Relaxed structures: PbSi4C4Sn

Sheets with different numbers of (0001) layers were taken from layered PbSi4C4Sn, stacked as in the bulk. Indices refer to the conventional cell of the ordered crystal (R3m). Each sheet stands free in vacuum, and its atoms and in-plane lattice relaxed.

A sheet of PbSi4C4Sn (R3m), 1 layer, relaxed in rev-vdW-DF2 (VASP):
10
Lattice="3.129 0 0 -1.5645 2.7098 0 0 0 26.2118" pbc="T T F"
Sn 0 0 6.506
C 0 0 8.751
Si 1.564 0.903 9.335
C 1.564 0.903 11.242
Si 0 1.807 11.864
C 0 1.807 13.771
Si 1.564 0.903 14.386
C 1.564 0.903 16.289
Si 0 0 16.905
Pb 0 0 19.71

A sheet of PbSi4C4Sn (R3m), 2 layers, relaxed in rev-vdW-DF2 (VASP):
20
Lattice="3.1284 0 0 -1.5642 2.7093 0 0 0 42.9541" pbc="T T F"
Sn 0 0 6.5
C 0 0 8.745
Si 1.564 0.903 9.329
C 1.564 0.903 11.236
Si 0 1.806 11.858
C 0 1.806 13.765
Si 1.564 0.903 14.38
C 1.564 0.903 16.283
Si 0 0 16.899
Pb 0 0 19.706
Sn 1.564 0.903 23.248
C 1.564 0.903 25.501
Si 0 1.806 26.083
C 0 1.806 27.992
Si 0 0 28.612
C 0 0 30.521
Si 0 1.806 31.134
C 0 1.806 33.039
Si 1.564 0.903 33.653
Pb 1.564 0.903 36.458
